Relaxed structures: Ba2AgCuTe2F2

In Ba2AgCuTe2F2, one Te atom in 8 was replaced by Sb or Bi. All runs used one cell of 32 atoms, in which the atoms and the lattice relaxed.

Sb substituting for Te in Ba2AgCuTe2F2 (P-4m2), 1 in 8, relaxed in r2SCAN:
32
Lattice="0 8.9972 0 -8.9774 0 0 4.4887 4.4986 9.5563" pbc="T T T"
Ag 0 0.054 0.018
Cu -6.756 2.249 0.04
Cu -2.222 2.249 0.04
Ag 0 4.444 0.018
Te -6.731 4.48 1.667
Te -2.246 4.48 1.667
Te -6.731 9.016 1.667
Te -2.246 9.016 1.667
Ba -4.489 2.249 3.335
Ba -4.489 6.748 3.342
Ba 0 6.748 3.312
Ba 0 2.249 3.405
F -4.489 4.503 4.778
F 0 4.535 4.776
F -2.239 6.748 4.772
F 2.239 6.748 4.772
F -4.489 8.993 4.778
F 0 8.961 4.776
F -6.706 11.247 4.789
F -2.272 11.247 4.789
Ba -2.245 4.505 6.224
Ba 2.245 4.505 6.224
Ba -2.245 8.991 6.224
Ba 2.245 8.991 6.224
Sb 0 11.247 7.798
Te -4.489 6.748 7.864
Te 0 6.748 8.026
Te -4.489 11.247 7.978
Cu -2.074 11.247 9.436
Cu 2.074 11.247 9.436
Ag 0 9.164 9.529
Ag 0 13.329 9.529

Sb substituting for Te in Ba2AgCuTe2F2 (P-4m2), 1 in 8, relaxed in PBEsol:
32
Lattice="0 8.8738 0 -8.8578 0 0 4.4289 4.4369 9.3548" pbc="T T T"
Ag 0 0.054 0.013
Cu -6.684 2.218 0.025
Cu -2.174 2.218 0.025
Ag 0 4.383 0.013
Te -6.643 4.422 1.635
Te -2.215 4.422 1.635
Te -6.643 8.888 1.635
Te -2.215 8.888 1.635
Ba -4.429 2.218 3.239
Ba -4.429 6.655 3.248
Ba 0 6.655 3.222
Ba 0 2.218 3.309
F -4.429 4.439 4.675
F 0 4.471 4.673
F -2.21 6.655 4.671
F 2.21 6.655 4.671
F 0 8.84 4.673
F -4.429 8.872 4.675
F -6.616 11.092 4.683
F -2.242 11.092 4.683
Ba -2.212 4.44 6.117
Ba 2.212 4.44 6.117
Ba -2.212 8.871 6.117
Ba 2.212 8.871 6.117
Sb 0 11.092 7.628
Te -4.429 6.655 7.683
Te 0 6.655 7.842
Te -4.429 11.092 7.804
Ag 0 9.017 9.332
Cu -2.072 11.092 9.274
Cu 2.072 11.092 9.274
Ag 0 13.167 9.332

Bi substituting for Te in Ba2AgCuTe2F2 (P-4m2), 1 in 8, relaxed in r2SCAN:
32
Lattice="0 8.9934 0 -9.0075 0 0 4.5038 4.4967 9.5661" pbc="T T T"
Ag 0 0.035 0.014
Cu -6.764 2.248 0.047
Cu -2.244 2.248 0.047
Ag 0 4.462 0.014
Ag -4.504 4.626 0.004
Ag -4.504 8.864 0.004
Te -6.764 4.476 1.674
Te -2.244 4.476 1.674
Te -6.764 9.014 1.674
Te -2.244 9.014 1.674
Ba -4.504 2.248 3.332
Ba -4.504 6.745 3.311
Ba 0 6.745 3.32
Ba 0 2.248 3.412
F -4.504 4.507 4.766
F 0 4.535 4.79
F -6.753 6.745 4.763
F -2.255 6.745 4.763
F -4.504 8.983 4.766
F 0 8.955 4.79
F -6.725 11.242 4.791
F -2.283 11.242 4.791
Ba -2.271 4.516 6.215
Ba 2.271 4.516 6.215
Ba -2.271 8.974 6.215
Ba 2.271 8.974 6.215
Bi 0 11.242 7.77
Te -4.504 6.745 7.885
Te 0 6.745 8.022
Te -4.504 11.242 7.967
Cu -2.114 11.242 9.5
Cu 2.114 11.242 9.5

Bi substituting for Te in Ba2AgCuTe2F2 (P-4m2), 1 in 8, relaxed in PBEsol:
32
Lattice="0 8.8822 0 -8.8787 0 0 4.4394 4.4411 9.363" pbc="T T T"
Ag 0 0.033 0.012
Cu -6.679 2.221 0.03
Cu -2.2 2.221 0.03
Ag 0 4.408 0.012
Ag -4.439 4.546 0.008
Ag -4.439 8.777 0.008
Te -6.668 4.422 1.644
Te -2.211 4.422 1.644
Te -6.668 8.901 1.644
Te -2.211 8.901 1.644
Ba -4.439 2.221 3.24
Ba -4.439 6.662 3.213
Ba 0 6.662 3.226
Ba 0 2.221 3.318
F -4.439 4.45 4.663
F 0 4.478 4.685
F -6.655 6.662 4.66
F -2.223 6.662 4.66
F 0 8.845 4.685
F -4.439 8.873 4.663
F -6.628 11.103 4.691
F -2.251 11.103 4.691
Ba -2.235 4.461 6.107
Ba 2.235 4.461 6.107
Ba -2.235 8.862 6.107
Ba 2.235 8.862 6.107
Bi 0 11.103 7.6
Te -4.439 6.662 7.71
Te 0 6.662 7.833
Te -4.439 11.103 7.792
Cu -2.125 11.103 9.325
Cu 2.125 11.103 9.325
